Relaxed structures: LaAu2Ge2

In LaAu2Ge2, every Au atom was replaced by Co, Ru or Rh. Each began in the structure of LaAu2Ge2, and the atoms and the lattice relaxed within its symmetry.

LaAu2Ge2 (I4/mmm), relaxed in PBEsol (our DFT code):
{"group": "I4/mmm", "cell": {"a": 4.412, "c": 10.467}, "sites": [["Au", "4d", 0, 0.5, 0.25], ["Ge", "4e", 0, 0, 0.3825], ["La", "2a", 0, 0, 0]]}

LaAu2Ge2 (I4/mmm), relaxed in WC (GPAW):
{"group": "I4/mmm", "cell": {"a": 4.437, "c": 10.469}, "sites": [["Au", "4d", 0, 0.5, 0.25], ["Ge", "4e", 0, 0, 0.3823], ["La", "2a", 0, 0, 0]]}

LaCo2Ge2 (I4/mmm), relaxed in WC (GPAW):
{"group": "I4/mmm", "cell": {"a": 4.026, "c": 10.305}, "sites": [["Co", "4d", 0, 0.5, 0.25], ["Ge", "4e", 0, 0, 0.3649], ["La", "2a", 0, 0, 0]]}

LaRu2Ge2 (I4/mmm), relaxed in WC (GPAW):
{"group": "I4/mmm", "cell": {"a": 4.278, "c": 10.085}, "sites": [["Ge", "4e", 0, 0, 0.3653], ["La", "2a", 0, 0, 0], ["Ru", "4d", 0, 0.5, 0.25]]}

LaRh2Ge2 (I4/mmm), relaxed in WC (GPAW):
{"group": "I4/mmm", "cell": {"a": 4.172, "c": 10.566}, "sites": [["Ge", "4e", 0, 0, 0.3734], ["La", "2a", 0, 0, 0], ["Rh", "4d", 0, 0.5, 0.25]]}

LaCo2Ge2 (I4/mmm), held on the lattice of LaAu2Ge2, spin-polarized, relaxed in PBEsol (our DFT code):
{"group": "I4/mmm", "cell": {"a": 4.412, "c": 10.467}, "sites": [["Co", "4d", 0, 0.5, 0.25], ["Ge", "4e", 0, 0, 0.3469], ["La", "2a", 0, 0, 0]]}

LaCo2Ge2 (I4/mmm), held on the lattice of LaAu2Ge2, spin-polarized, relaxed in WC (GPAW):
{"group": "I4/mmm", "cell": {"a": 4.437, "c": 10.469}, "sites": [["Co", "4d", 0, 0.5, 0.25], ["Ge", "4e", 0, 0, 0.3467], ["La", "2a", 0, 0, 0]]}

LaCo2Ge2 (I4/mmm), held on the lattice of LaAu2Ge2, spin-polarized, relaxed in r2SCAN (our DFT code) (doubtful):
{"group": "I4/mmm", "cell": {"a": 4.465, "c": 10.508}, "sites": [["Co", "4d", 0, 0.5, 0.25], ["Ge", "4e", 0, 0, 0.3514], ["La", "2a", 0, 0, 0]]}
